Relaxed structures: BaTiO3

Biaxial strain was applied to BaTiO3 in the (110) plane. Positive strain is tensile. The atoms and the rest of the lattice relaxed, so that the only stress is the imposed one.

BaTiO3 (P4mm), -0.8% biaxial strain in the (110) plane, relaxed in PBEsol (our DFT code) (doubtful: two programs disagree under PBEsol):
{"group": "Cmm2", "cell": {"a": 5.549, "b": 5.618, "c": 4.012}, "sites": [["Ba", "2a", 0, 0, 0.996], ["O", "2b", 0, 0.5, 0.0206], ["O", "4c", 0.25, 0.25, 0.5122], ["Ti", "2b", 0, 0.5, 0.482]]}

BaTiO3 (P4mm), -0.8% biaxial strain in the (110) plane, relaxed in SOGGA (VASP):
{"group": "Cmm2", "cell": {"a": 5.546, "b": 5.615, "c": 3.983}, "sites": [["Ba", "2a", 0, 0, 0.9981], ["O", "2b", 0, 0.5, 0.0167], ["O", "4c", 0.25, 0.25, 0.5108], ["Ti", "2b", 0, 0.5, 0.4866]]}

BaTiO3 (P4mm), -1.6% biaxial strain in the (110) plane, relaxed in r2SCAN (our DFT code) (doubtful: two programs disagree under PBEsol):
{"group": "Cmm2", "cell": {"a": 5.528, "b": 5.663, "c": 4.047}, "sites": [["Ba", "2a", 0, 0, 0.9951], ["O", "2b", 0, 0.5, 0.0243], ["O", "4c", 0.25, 0.25, 0.5123], ["Ti", "2b", 0, 0.5, 0.4789]]}

BaTiO3 (P4mm), -1.6% biaxial strain in the (110) plane, relaxed in PBEsol (our DFT code) (doubtful: two programs disagree under PBEsol):
{"group": "Cmm2", "cell": {"a": 5.504, "b": 5.643, "c": 3.979}, "sites": [["Ba", "2a", 0, 0, 0.9979], ["O", "2b", 0, 0.5, 0.0171], ["O", "4c", 0.25, 0.25, 0.5111], ["Ti", "2b", 0, 0.5, 0.4858]]}

BaTiO3 (P4mm), -1.6% biaxial strain in the (110) plane, relaxed in SOGGA (VASP):
{"group": "Cmm2", "cell": {"a": 5.501, "b": 5.641, "c": 3.951}, "sites": [["Ba", "2a", 0, 0, 0.0001], ["O", "2b", 0, 0.5, 0.0129], ["O", "4c", 0.25, 0.25, 0.5094], ["Ti", "2b", 0, 0.5, 0.4911]]}

BaTiO3 (P4mm), -2.4% biaxial strain in the (110) plane, relaxed in r2SCAN (our DFT code) (doubtful: two programs disagree under PBEsol):
{"group": "Cmm2", "cell": {"a": 5.483, "b": 5.688, "c": 4.014}, "sites": [["Ba", "2a", 0, 0, 0.9968], ["O", "2b", 0, 0.5, 0.021], ["O", "4c", 0.25, 0.25, 0.5115], ["Ti", "2b", 0, 0.5, 0.4822]]}

BaTiO3 (P4mm), -2.4% biaxial strain in the (110) plane, relaxed in PBEsol (our DFT code) (doubtful: two programs disagree under PBEsol):
{"group": "Cmm2", "cell": {"a": 5.46, "b": 5.67, "c": 3.947}, "sites": [["Ba", "2a", 0, 0, 0.9999], ["O", "2b", 0, 0.5, 0.0134], ["O", "4c", 0.25, 0.25, 0.5096], ["Ti", "2b", 0, 0.5, 0.4905]]}

BaTiO3 (P4mm), -2.4% biaxial strain in the (110) plane, other dimensions held, relaxed in r2SCAN (our DFT code) (doubtful: two programs disagree under PBEsol):
{"group": "Cmm2", "cell": {"a": 5.483, "b": 5.617, "c": 4.014}, "sites": [["Ba", "2a", 0, 0, 0.9971], ["O", "2b", 0, 0.5, 0.0203], ["O", "4c", 0.25, 0.25, 0.5116], ["Ti", "2b", 0, 0.5, 0.4825]]}

BaTiO3 (P4mm), -2.4% biaxial strain in the (110) plane, other dimensions held, relaxed in PBEsol (our DFT code) (doubtful: two programs disagree under PBEsol):
{"group": "Cmm2", "cell": {"a": 5.46, "b": 5.594, "c": 3.947}, "sites": [["Ba", "2a", 0, 0, 0], ["O", "2b", 0, 0.5, 0.013], ["O", "4c", 0.25, 0.25, 0.5097], ["Ti", "2b", 0, 0.5, 0.4907]]}
